Relaxed structures: Ir8NbSn15

A second Nb atom was put on Sn sites at different distances from the first, in Nb-doped IrSn2. All runs used one cell of 24 atoms, in which the atoms and the lattice relaxed.

Ir8NbSn15 (F-43m), relaxed in r2SCAN:
{"group": "F-43m", "cell": {"a": 12.697}, "sites": [["Ir", "16e", 0.1197, 0.1197, 0.1197], ["Ir", "16e", 0.1242, 0.1242, 0.6242], ["Nb", "4a", 0, 0, 0], ["Sn", "4b", 0, 0, 0.5], ["Sn", "4c", 0.25, 0.25, 0.25], ["Sn", "4d", 0.25, 0.25, 0.75], ["Sn", "24f", 0, 0, 0.2485], ["Sn", "24g", 0.0009, 0.25, 0.25]]}

Ir8NbSn15 (F-43m), relaxed in PBEsol:
{"group": "F-43m", "cell": {"a": 12.653}, "sites": [["Ir", "16e", 0.1197, 0.1197, 0.1197], ["Ir", "16e", 0.1241, 0.1241, 0.6241], ["Nb", "4a", 0, 0, 0], ["Sn", "4b", 0, 0, 0.5], ["Sn", "4c", 0.25, 0.25, 0.25], ["Sn", "4d", 0.25, 0.25, 0.75], ["Sn", "24f", 0, 0, 0.2483], ["Sn", "24g", 0.0009, 0.25, 0.25]]}

Ir4NbSn7 (Immm), close pair, relaxed in r2SCAN:
{"group": "Immm", "cell": {"a": 8.958, "b": 8.983, "c": 12.658}, "sites": [["Ir", "4g", 0, 0.2209, 0], ["Ir", "4h", 0, 0.2486, 0.5], ["Ir", "8m", 0.2421, 0, 0.2487], ["Nb", "4i", 0, 0, 0.1289], ["Sn", "4i", 0, 0, 0.3753], ["Sn", "4j", 0, 0.5, 0.1207], ["Sn", "4j", 0, 0.5, 0.3734], ["Sn", "16o", 0.2472, 0.2471, 0.1249]]}

Ir4NbSn7 (Immm), close pair, relaxed in PBEsol:
{"group": "Immm", "cell": {"a": 8.928, "b": 8.946, "c": 12.612}, "sites": [["Ir", "4g", 0, 0.2795, 0], ["Ir", "4h", 0, 0.2515, 0.5], ["Ir", "8m", 0.2418, 0.5, 0.2489], ["Nb", "4j", 0, 0.5, 0.1292], ["Sn", "4i", 0, 0, 0.1206], ["Sn", "4i", 0, 0, 0.3735], ["Sn", "4j", 0, 0.5, 0.3753], ["Sn", "16o", 0.247, 0.2532, 0.1248]]}

Ir4NbSn7 (Amm2), middle pair, relaxed in r2SCAN:
{"group": "Amm2", "cell": {"a": 4.44, "b": 8.944, "c": 12.761}, "sites": [["Ir", "2b", 0.5, 0, 0.4988], ["Ir", "2b", 0.5, 0, 0.9922], ["Ir", "4d", 0, 0.2418, 0.7555], ["Nb", "2a", 0, 0, 0.875], ["Sn", "2a", 0, 0, 0.1208], ["Sn", "2a", 0, 0, 0.3734], ["Sn", "2a", 0, 0, 0.6264], ["Sn", "4e", 0.5, 0.2465, 0.8757], ["Sn", "4e", 0.5, 0.2475, 0.1255]]}

Ir4NbSn7 (Amm2), middle pair, relaxed in PBEsol:
{"group": "Amm2", "cell": {"a": 4.426, "b": 8.904, "c": 12.718}, "sites": [["Ir", "2b", 0.5, 0, 0.0077], ["Ir", "2b", 0.5, 0, 0.5015], ["Ir", "4d", 0, 0.2417, 0.2443], ["Nb", "2a", 0, 0, 0.125], ["Sn", "2a", 0, 0, 0.3736], ["Sn", "2a", 0, 0, 0.6266], ["Sn", "2a", 0, 0, 0.8795], ["Sn", "4e", 0.5, 0.2461, 0.1244], ["Sn", "4e", 0.5, 0.2478, 0.8744]]}

Ir4NbSn7 (Fd-3m), far pair, relaxed in r2SCAN:
{"group": "Fd-3m", "origin": 2, "cell": {"a": 12.633}, "sites": [["Ir", "16c", 0, 0, 0], ["Ir", "16d", 0, 0, 0.5], ["Nb", "8a", 0.125, 0.125, 0.125], ["Sn", "8b", 0.125, 0.125, 0.625], ["Sn", "48f", 0.1206, 0.375, 0.375]]}

Ir4NbSn7 (Fd-3m), far pair, relaxed in PBEsol:
{"group": "Fd-3m", "origin": 2, "cell": {"a": 12.591}, "sites": [["Ir", "16c", 0, 0, 0], ["Ir", "16d", 0, 0, 0.5], ["Nb", "8a", 0.125, 0.125, 0.125], ["Sn", "8b", 0.125, 0.125, 0.625], ["Sn", "48f", 0.1205, 0.375, 0.375]]}
